Relaxed structures: Cu2ZnSiSe4

The amount of Cd in Cu2ZnSiSe4 was varied, by putting it in place of one Zn atom in cells of 64 and 32 atoms. In each cell the atoms and the lattice relaxed.

Cu2ZnSiSe4 (Pmn21), relaxed in r2SCAN+D4:
{"group": "Pmn2_1", "cell": {"a": 7.704, "b": 6.741, "c": 6.427}, "sites": [["Cu", "4b", 0.2477, 0.8266, 0.9978], ["Se", "2a", 0, 0.3186, 0.6507], ["Se", "2a", 0, 0.651, 0.1259], ["Se", "4b", 0.2403, 0.1626, 0.1278], ["Si", "2a", 0, 0.3311, 0.0082], ["Zn", "2a", 0, 0.6518, 0.5084]]}

Cu2ZnSiSe4 (Pmn21), relaxed in r2SCANh:
{"group": "Pmn2_1", "cell": {"a": 7.73, "b": 6.78, "c": 6.45}, "sites": [["Cu", "4b", 0.2477, 0.8264, 0.998], ["Se", "2a", 0, 0.3196, 0.6524], ["Se", "2a", 0, 0.6484, 0.1259], ["Se", "4b", 0.2392, 0.1639, 0.1266], ["Si", "2a", 0, 0.331, 0.0082], ["Zn", "2a", 0, 0.6513, 0.5085]]}

Cd substituting for Zn in Cu2ZnSiSe4 (Pmn21), 12.5% Cd, relaxed in HSE06:
64
Lattice="7.809 6.8386 -6.4977 7.809 -6.8386 6.4977 -7.809 -6.8385 -6.4977" pbc="T T T"
Cu 1.997 1.177 -9.769
Zn 0 -2.399 -9.684
Si 3.906 -2.265 -9.693
Se 2.051 -1.14 -8.933
Se 3.902 2.432 -8.928
Si 7.809 -4.578 -6.484
Cu 1.938 -1.196 -6.509
Cu 5.839 -1.172 -6.534
Si 0 -4.578 -6.446
Zn -3.903 -4.443 -6.435
Zn 3.903 -4.443 -6.435
Si 7.809 2.262 -6.444
Zn 3.902 2.39 -6.439
Se 7.809 -2.405 -5.822
Se -5.955 -5.7 -5.694
Se -1.857 -5.701 -5.678
Se 1.857 -5.701 -5.678
Se 5.955 -5.7 -5.694
Se 0 -2.424 -5.691
Se 1.871 1.117 -5.669
Se 5.949 1.132 -5.685
Se 7.809 4.412 -5.674
Se 3.902 -2.186 -5.484
Cu 5.812 -5.661 -3.271
Cu -1.979 -5.636 -3.256
Cu 1.979 -5.636 -3.256
Cu 1.976 1.174 -3.253
Cu 5.822 1.232 -3.269
Cu 9.796 1.232 -3.269
Zn 0 -9.235 -3.205
Si 3.903 -9.103 -3.195
Zn 0 -2.416 -3.205
Cd 7.809 -2.369 -3.187
Si 3.865 -2.248 -3.184
Si 11.754 -2.248 -3.184
Se -2.047 -7.964 -2.458
Se 2.047 -7.964 -2.458
Se 5.759 -7.979 -2.435
Se 3.907 -4.407 -2.43
Se 2.001 -1.142 -2.431
Se 5.643 -1.055 -2.384
Se 9.975 -1.055 -2.384
Se 3.889 2.428 -2.424
Se 11.729 2.428 -2.424
Se 7.809 -4.791 -2.205
Se 0 -4.667 -2.242
Se 7.809 2.175 -2.247
Cu 1.97 -8.011 -0.036
Cu 5.871 -8.034 -0.011
Cu 1.925 -1.189 -0.004
Cu 5.863 -1.191 0.032
Cu 9.755 -1.191 0.032
Cu 13.693 -1.189 -0.004
Si 7.809 -4.616 0.072
Zn 3.907 -4.449 0.058
Se 1.86 -5.707 0.813
Se 5.938 -5.721 0.828
Se 7.809 -2.441 0.797
Se 3.907 -9.024 1.014
Se 3.891 -2.193 1.007
Se 11.727 -2.193 1.007
Cu 5.833 -5.664 3.245
Se 5.808 -7.98 4.067
Se 7.809 -4.667 4.219

Cd substituting for Zn in Cu2ZnSiSe4 (Pmn21), 12.5% Cd, relaxed in PBEsol:
64
Lattice="7.7353 6.72 -6.4213 7.7353 -6.72 6.4213 -7.7353 -6.7202 -6.4215" pbc="T T T"
Cu 1.98 1.152 -9.657
Zn 0 -2.343 -9.572
Si 3.871 -2.231 -9.579
Se 2.011 -1.095 -8.803
Se 3.864 2.33 -8.825
Cu 5.781 -1.149 -6.46
Si 0 -4.494 -6.37
Si 7.735 -4.497 -6.406
Zn -3.867 -4.38 -6.363
Zn 3.867 -4.38 -6.363
Cu 1.922 -1.173 -6.433
Si 7.735 2.228 -6.367
Zn 3.865 2.335 -6.367
Se 7.735 -2.303 -5.763
Se -5.875 -5.632 -5.602
Se -1.863 -5.628 -5.585
Se 1.863 -5.628 -5.585
Se 5.875 -5.632 -5.602
Se 0 -2.32 -5.628
Se 1.877 1.069 -5.579
Se 5.87 1.085 -5.593
Se 7.735 4.398 -5.608
Se 3.866 -2.129 -5.463
Zn 0 -9.056 -3.171
Si 3.864 -8.951 -3.158
Cu 5.755 -5.568 -3.235
Cu -1.958 -5.536 -3.219
Cu 1.958 -5.536 -3.219
Zn 0 -2.36 -3.172
Cd 7.735 -2.334 -3.153
Cu 1.953 1.151 -3.216
Cu 5.77 1.212 -3.232
Cu 9.701 1.212 -3.232
Si 3.831 -2.212 -3.147
Si 11.639 -2.212 -3.147
Se -2.006 -7.794 -2.407
Se 2.006 -7.794 -2.407
Se 5.724 -7.815 -2.381
Se 3.871 -4.39 -2.404
Se 1.963 -1.094 -2.376
Se 3.85 2.325 -2.399
Se 11.621 2.325 -2.399
Se 0 -4.604 -2.258
Se 5.614 -1.007 -2.33
Se 9.857 -1.007 -2.33
Se 7.735 2.119 -2.263
Se 7.735 -4.75 -2.216
Cu 1.955 -7.869 -0.038
Cu 5.813 -7.893 -0.012
Cu 1.91 -1.169 -0.005
Cu 5.807 -1.165 0.031
Cu 9.664 -1.165 0.031
Cu 13.561 -1.169 -0.005
Si 7.735 -4.532 0.073
Zn 3.87 -4.385 0.054
Se 5.859 -5.651 0.842
Se 1.865 -5.635 0.828
Se 7.735 -2.336 0.784
Se 3.87 -8.849 0.958
Se 3.855 -2.135 0.954
Se 11.616 -2.135 0.954
Cu 5.783 -5.569 3.206
Se 5.772 -7.814 4.045
Se 7.735 -4.6 4.129

Cd substituting for Zn in Cu2ZnSiSe4 (Pmn21), 12.5% Cd, relaxed in r2SCAN:
64
Lattice="7.772 6.7778 -6.4656 7.772 -6.7778 6.4656 -7.772 -6.778 -6.4658" pbc="T T T"
Cu 1.988 1.16 -9.724
Zn 0 -2.367 -9.639
Si 3.889 -2.248 -9.646
Se 2.03 -1.119 -8.873
Se 3.883 2.377 -8.885
Si 7.772 -4.536 -6.454
Cu 1.932 -1.181 -6.479
Cu 5.806 -1.156 -6.505
Si 0 -4.534 -6.415
Zn -3.885 -4.415 -6.407
Zn 3.885 -4.415 -6.407
Si 7.772 2.245 -6.412
Zn 3.883 2.358 -6.412
Se 7.772 -2.35 -5.805
Se 0 -2.368 -5.666
Se -5.914 -5.665 -5.65
Se -1.861 -5.663 -5.632
Se 1.861 -5.663 -5.632
Se 5.914 -5.665 -5.65
Se 1.875 1.093 -5.625
Se 5.909 1.108 -5.64
Se 7.772 4.407 -5.646
Se 3.884 -2.16 -5.479
Cu 5.784 -5.618 -3.258
Cu 5.796 1.22 -3.256
Cu 9.748 1.22 -3.256
Zn 0 -9.14 -3.195
Si 3.883 -9.026 -3.181
Cu -1.968 -5.589 -3.241
Cu 1.968 -5.589 -3.241
Zn 0 -2.385 -3.195
Cd 7.772 -2.342 -3.175
Si 3.845 -2.23 -3.168
Si 11.699 -2.23 -3.168
Cu 1.963 1.158 -3.239
Se -2.026 -7.878 -2.432
Se 2.026 -7.878 -2.432
Se 5.742 -7.897 -2.407
Se 3.889 -4.401 -2.419
Se 1.978 -1.119 -2.402
Se 5.621 -1.028 -2.353
Se 9.923 -1.028 -2.353
Se 3.869 2.373 -2.414
Se 11.676 2.373 -2.414
Se 0 -4.633 -2.253
Se 7.772 2.148 -2.258
Se 7.772 -4.77 -2.212
Cu 5.84 -7.959 -0.013
Cu 1.966 -7.933 -0.039
Cu 1.918 -1.175 -0.005
Cu 5.834 -1.173 0.032
Cu 9.71 -1.173 0.032
Cu 13.626 -1.175 -0.005
Si 7.772 -4.574 0.071
Zn 3.889 -4.42 0.054
Se 1.863 -5.669 0.825
Se 5.897 -5.685 0.84
Se 7.772 -2.385 0.789
Se 3.888 -8.938 0.987
Se 3.872 -2.167 0.981
Se 11.672 -2.167 0.981
Cu 5.809 -5.62 3.227
Se 5.794 -7.897 4.063
Se 7.772 -4.63 4.176

Cd substituting for Zn in Cu2ZnSiSe4 (Pmn21), 12.5% Cd, relaxed in r2SCAN+D4:
64
Lattice="7.7366 6.7478 -6.4421 7.7366 -6.7478 6.4421 -7.7366 -6.7483 -6.4426" pbc="T T T"
Cu 1.98 1.154 -9.691
Zn 0 -2.355 -9.604
Si 3.871 -2.239 -9.612
Se 2.018 -1.112 -8.84
Se 3.864 2.363 -8.85
Cu 1.924 -1.176 -6.457
Cu 5.779 -1.15 -6.483
Si 0 -4.514 -6.392
Si 7.737 -4.516 -6.431
Zn -3.867 -4.398 -6.384
Zn 3.867 -4.398 -6.384
Si 7.737 2.236 -6.389
Zn 3.865 2.345 -6.388
Se 7.737 -2.336 -5.783
Se -5.884 -5.643 -5.629
Se -1.856 -5.64 -5.611
Se 1.856 -5.64 -5.611
Se 5.884 -5.643 -5.629
Se 0 -2.354 -5.644
Se 1.87 1.085 -5.604
Se 5.879 1.101 -5.619
Se 7.737 4.391 -5.623
Se 3.866 -2.151 -5.461
Zn 0 -9.097 -3.184
Si 3.865 -8.987 -3.17
Cu -1.961 -5.563 -3.231
Cu 1.961 -5.563 -3.231
Cu 5.757 -5.594 -3.249
Zn 0 -2.374 -3.185
Cd 7.737 -2.332 -3.164
Si 3.828 -2.22 -3.157
Si 11.645 -2.22 -3.157
Cu 1.955 1.152 -3.228
Cu 5.769 1.215 -3.246
Cu 9.704 1.215 -3.246
Se 5.718 -7.86 -2.398
Se -2.013 -7.84 -2.423
Se 2.013 -7.84 -2.423
Se 3.872 -4.385 -2.408
Se 1.966 -1.112 -2.392
Se 3.851 2.359 -2.402
Se 11.623 2.359 -2.402
Se 5.598 -1.019 -2.343
Se 9.875 -1.019 -2.343
Se 7.737 2.139 -2.252
Se 7.737 -4.752 -2.206
Se 0 -4.613 -2.246
Cu 1.957 -7.898 -0.041
Cu 5.813 -7.924 -0.015
Cu 1.908 -1.17 -0.007
Cu 5.808 -1.168 0.031
Cu 9.665 -1.168 0.031
Cu 13.565 -1.17 -0.007
Si 7.737 -4.554 0.071
Zn 3.872 -4.403 0.054
Se 5.866 -5.663 0.838
Se 1.858 -5.647 0.823
Se 7.737 -2.371 0.788
Se 3.87 -8.899 0.981
Se 3.855 -2.157 0.975
Se 11.619 -2.157 0.975
Cu 5.782 -5.596 3.214
Se 5.771 -7.86 4.05
Se 7.737 -4.609 4.158

Cd substituting for Zn in Cu2ZnSiSe4 (Pmn21), 12.5% Cd, relaxed in r2SCANh:
64
Lattice="7.7626 6.7864 -6.4655 7.7626 -6.7864 6.4655 -7.7626 -6.7868 -6.466" pbc="T T T"
Cu 1.985 1.163 -9.724
Zn 0 -2.372 -9.638
Si 3.884 -2.25 -9.647
Se 2.032 -1.126 -8.88
Se 3.878 2.395 -8.882
Si 7.763 -4.542 -6.454
Cu 1.929 -1.184 -6.479
Cu 5.8 -1.159 -6.505
Si 0 -4.541 -6.415
Zn -3.88 -4.419 -6.405
Zn 3.88 -4.419 -6.405
Si 7.763 2.247 -6.413
Zn 3.879 2.363 -6.41
Se 7.763 -2.368 -5.799
Se -5.912 -5.666 -5.657
Se 5.912 -5.666 -5.657
Se 0 -2.387 -5.663
Se -1.853 -5.665 -5.64
Se 1.853 -5.665 -5.64
Se 1.868 1.1 -5.632
Se 5.907 1.115 -5.647
Se 7.763 4.397 -5.644
Se 3.879 -2.169 -5.469
Cu 5.777 -5.623 -3.258
Cu 5.788 1.222 -3.256
Cu 9.737 1.222 -3.256
Zn 0 -9.155 -3.193
Si 3.879 -9.037 -3.182
Cu -1.967 -5.595 -3.241
Cu 1.967 -5.595 -3.241
Zn 0 -2.391 -3.194
Cd 7.763 -2.343 -3.173
Si 3.84 -2.233 -3.169
Si 11.685 -2.233 -3.169
Cu 1.963 1.161 -3.239
Se -2.028 -7.895 -2.438
Se 2.028 -7.895 -2.438
Se 5.73 -7.912 -2.414
Se 3.884 -4.392 -2.416
Se 1.981 -1.127 -2.41
Se 5.61 -1.036 -2.36
Se 9.915 -1.036 -2.36
Se 3.865 2.391 -2.411
Se 11.66 2.391 -2.411
Se 7.763 -4.765 -2.204
Se 0 -4.634 -2.243
Se 7.763 2.157 -2.248
Cu 5.833 -7.97 -0.014
Cu 1.962 -7.946 -0.039
Cu 1.914 -1.177 -0.006
Cu 5.827 -1.177 0.03
Cu 9.698 -1.177 0.03
Cu 13.611 -1.177 -0.006
Si 7.763 -4.58 0.07
Zn 3.884 -4.424 0.056
Se 1.856 -5.671 0.819
Se 5.895 -5.686 0.834
Se 7.763 -2.404 0.792
Se 3.884 -8.955 0.996
Se 3.868 -2.175 0.99
Se 11.658 -2.175 0.99
Cu 5.8 -5.625 3.227
Se 5.782 -7.913 4.056
Se 7.763 -4.631 4.185

Cd substituting for Zn in Cu2ZnSiSe4 (Pmn21), 25% Cd, relaxed in HSE06:
32
Lattice="0 6.8442 -6.5128 0 -6.8436 -6.5121 -7.8413 -0.0003 6.5125" pbc="T T T"
Cu -1.997 1.185 -9.788
Zn 0 -2.428 -9.732
Se -2.023 -1.147 -8.979
Se 0 2.053 -8.72
Si 0 -4.584 -6.498
Cu -5.886 -1.193 -6.474
Cu -1.974 -1.178 -6.55
Si 0 2.227 -6.443
Zn -3.92 2.395 -6.449
Se 0 -2.409 -5.835
Se -1.858 -5.697 -5.701
Se -5.983 1.146 -5.701
Se -1.877 1.123 -5.682
Se 0 4.4 -5.716
Se -3.911 -2.193 -5.492
Cu -5.844 1.184 -3.276
Cu -2.013 1.225 -3.27
Cd 0 -2.368 -3.196
Si -3.945 -2.254 -3.191
Si -3.896 4.59 -3.192
Se -5.818 -1.148 -2.466
Se -3.903 -4.407 -2.428
Se -2.171 -1.06 -2.382
Se -3.938 2.437 -2.428
Se -5.671 5.784 -2.382
Se 0 2.145 -2.283
Cu -5.868 -1.178 -0.037
Cu -1.955 -1.193 0.039
Zn -3.921 2.394 0.063
Se -5.964 1.123 0.83
Se -3.93 -2.193 1.02
Cu -5.828 1.224 3.243

Cd substituting for Zn in Cu2ZnSiSe4 (Pmn21), 25% Cd, relaxed in PBEsol:
32
Lattice="0 6.7264 -6.4365 0 -6.7263 -6.4364 -7.766 -0.0001 6.4364" pbc="T T T"
Cu -1.981 1.162 -9.674
Zn 0 -2.369 -9.623
Se -1.988 -1.1 -8.851
Se 0 1.98 -8.655
Cu -1.959 -1.155 -6.477
Si 0 -4.502 -6.421
Cu -5.829 -1.167 -6.396
Si 0 2.193 -6.365
Zn -3.882 2.339 -6.378
Se 0 -2.305 -5.777
Se 0 4.388 -5.652
Se -1.864 -5.626 -5.606
Se -5.902 1.1 -5.606
Se -1.883 1.076 -5.593
Se -3.873 -2.136 -5.472
Cd 0 -2.329 -3.163
Si -3.901 -2.219 -3.155
Cu -5.785 1.162 -3.238
Cu -1.987 1.202 -3.234
Si -3.865 4.508 -3.155
Se -3.867 -4.391 -2.403
Se -5.778 -1.1 -2.415
Se -3.899 2.335 -2.403
Se -2.126 -1.013 -2.325
Se 0 2.094 -2.298
Se -5.64 5.714 -2.325
Cu -5.807 -1.155 -0.041
Cu -1.937 -1.167 0.041
Zn -3.884 2.339 0.059
Se -5.883 1.076 0.844
Se -3.893 -2.136 0.965
Cu -5.779 1.202 3.203

Cd substituting for Zn in Cu2ZnSiSe4 (Pmn21), 25% Cd, relaxed in r2SCAN:
32
Lattice="0 6.7837 -6.4809 0 -6.7836 -6.4808 -7.8054 0 6.4809" pbc="T T T"
Zn 0 -2.396 -9.692
Cu -1.989 1.168 -9.742
Se -2.004 -1.125 -8.921
Se 0 2.015 -8.695
Si 0 -4.542 -6.468
Cu -1.97 -1.163 -6.522
Cu -5.857 -1.175 -6.441
Si 0 2.208 -6.412
Zn -3.903 2.362 -6.422
Se 0 -2.354 -5.819
Se -1.862 -5.661 -5.654
Se -5.943 1.123 -5.654
Se 0 4.396 -5.692
Se -1.882 1.098 -5.639
Se -3.893 -2.167 -5.488
Cu -5.817 1.168 -3.261
Cu -2.001 1.212 -3.258
Cd 0 -2.338 -3.185
Si -3.926 -2.236 -3.177
Si -3.879 4.548 -3.177
Se -3.885 -4.401 -2.417
Se -5.802 -1.125 -2.44
Se -3.921 2.383 -2.417
Se -2.156 -1.033 -2.349
Se 0 2.119 -2.295
Se -5.649 5.751 -2.35
Cu -5.836 -1.163 -0.041
Cu -1.948 -1.176 0.04
Zn -3.903 2.362 0.059
Se -5.923 1.098 0.842
Se -3.913 -2.167 0.993
Cu -5.804 1.212 3.223

Cd substituting for Zn in Cu2ZnSiSe4 (Pmn21), 25% Cd, relaxed in r2SCAN+D4:
32
Lattice="0 6.7533 -6.4572 0 -6.754 -6.458 -7.7701 0.0004 6.4576" pbc="T T T"
Zn 0 -2.386 -9.658
Cu -1.981 1.162 -9.708
Se -1.991 -1.119 -8.889
Se 0 2.005 -8.666
Cu -1.962 -1.157 -6.501
Si 0 -4.522 -6.445
Cu -5.832 -1.171 -6.418
Si 0 2.198 -6.389
Zn -3.885 2.349 -6.398
Se 0 -2.34 -5.798
Se 0 4.38 -5.67
Se -1.857 -5.638 -5.633
Se -5.913 1.116 -5.633
Se -1.877 1.09 -5.618
Se -3.875 -2.159 -5.469
Cu -5.789 1.162 -3.25
Cd 0 -2.325 -3.174
Si -3.908 -2.227 -3.165
Cu -1.993 1.207 -3.247
Si -3.862 4.527 -3.165
Se -3.866 -4.384 -2.406
Se -5.779 -1.119 -2.432
Se -3.904 2.369 -2.405
Se -2.145 -1.025 -2.339
Se 0 2.108 -2.288
Se -5.626 5.729 -2.338
Cu -5.808 -1.157 -0.043
Cu -1.938 -1.17 0.04
Zn -3.885 2.349 0.06
Se -5.893 1.091 0.839
Se -3.896 -2.158 0.988
Cu -5.777 1.207 3.21

Cd substituting for Zn in Cu2ZnSiSe4 (Pmn21), 25% Cd, relaxed in r2SCANh:
32
Lattice="0 6.7909 -6.4795 0 -6.7911 -6.4797 -7.7984 0.0001 6.4796" pbc="T T T"
Zn 0 -2.403 -9.689
Cu -1.987 1.171 -9.74
Se -2.004 -1.133 -8.926
Se 0 2.029 -8.686
Si 0 -4.548 -6.467
Cu -1.967 -1.166 -6.52
Cu -5.853 -1.18 -6.44
Si 0 2.209 -6.411
Zn -3.899 2.367 -6.419
Se 0 -2.372 -5.813
Se -1.856 -5.661 -5.661
Se -5.942 1.13 -5.661
Se 0 4.385 -5.689
Se -1.876 1.106 -5.645
Se -3.889 -2.175 -5.476
Cu -5.812 1.171 -3.26
Cu -2.001 1.214 -3.256
Cd 0 -2.338 -3.182
Si -3.924 -2.237 -3.176
Si -3.874 4.554 -3.176
Se -3.881 -4.391 -2.415
Se -5.794 -1.133 -2.446
Se -2.158 -1.041 -2.357
Se -3.917 2.4 -2.415
Se -5.64 5.75 -2.357
Se 0 2.125 -2.284
Cu -5.832 -1.166 -0.04
Cu -1.946 -1.18 0.039
Zn -3.899 2.367 0.061
Se -5.923 1.106 0.835
Se -3.909 -2.175 1.003
Cu -5.797 1.214 3.223
